Relaxed structures: Ga5AlN6

One point defect at a time was put into Ga5AlN6: N vacancy (site 6 of 6); Al-on-Ga antisite (site 1 of 5). The perfect cell has 36 atoms. Its lattice was held, and the atoms relaxed.

Ga5AlN6 (Cm), relaxed in PBEsol (Quantum ESPRESSO):
{"group": "Cm", "cell": {"a": 10.504, "b": 3.168, "c": 8.952, "beta": 115.22}, "sites": [["Al", "2a", 0.1664, 0.5, 0.8337], ["Ga", "2a", 0.0003, 0, 0.5022], ["Ga", "2a", 0.0004, 0, 0.998], ["Ga", "2a", 0.1669, 0.5, 0.3334], ["Ga", "2a", 0.3329, 0, 0.1644], ["Ga", "2a", 0.333, 0, 0.6684], ["N", "2a", 0.0009, 0.5, 0.124], ["N", "2a", 0.0028, 0.5, 0.6307], ["N", "2a", 0.1665, 0, 0.9519], ["N", "2a", 0.1668, 0, 0.4588], ["N", "2a", 0.329, 0.5, 0.7929], ["N", "2a", 0.334, 0.5, 0.2915]]}

A neutral Al-on-Ga antisite (site 1 of 5) in Ga5AlN6 (Cm), 36-atom cell, relaxed in PBEsol (Quantum ESPRESSO):
36
Lattice="5.2518 -4.7514 0.0017 -5.2518 -4.7514 -0.0017 3.8169 0 -8.0972" pbc="T T T"
Ga 3.806 -6.342 -8.083
Al 9.057 -4.751 -8.08
Ga 3.806 -3.16 -8.083
N 1.885 -6.335 -7.708
N 7.187 -4.751 -7.714
N 1.885 -3.167 -7.708
Al 1.443 -7.925 -6.755
Al 1.425 -4.751 -6.755
Al 1.443 -1.578 -6.755
N -0.451 -4.751 -6.465
N 4.83 -6.332 -6.423
N 4.83 -3.171 -6.423
Ga -0.943 -6.332 -5.422
Ga 4.304 -4.751 -5.413
Ga -0.943 -3.17 -5.422
N 2.381 -7.919 -5.107
N 2.373 -4.751 -5.11
N 2.381 -1.584 -5.107
Ga 1.913 -6.336 -4.066
Ga 7.165 -4.751 -4.064
Ga 1.913 -3.166 -4.066
N -0.003 -6.336 -3.716
N 5.247 -4.751 -3.713
N -0.003 -3.166 -3.716
Ga 4.77 -6.334 -2.69
Ga -0.48 -4.751 -2.699
Ga 4.77 -3.169 -2.69
N 2.85 -6.339 -2.356
N -2.396 -4.751 -2.361
N 2.85 -3.164 -2.356
Ga -2.88 -6.33 -1.328
Ga 2.39 -4.751 -1.325
Ga -2.88 -3.172 -1.328
N 0.45 -7.956 -0.981
N 0.469 -4.751 -1.002
N 0.45 -1.546 -0.981
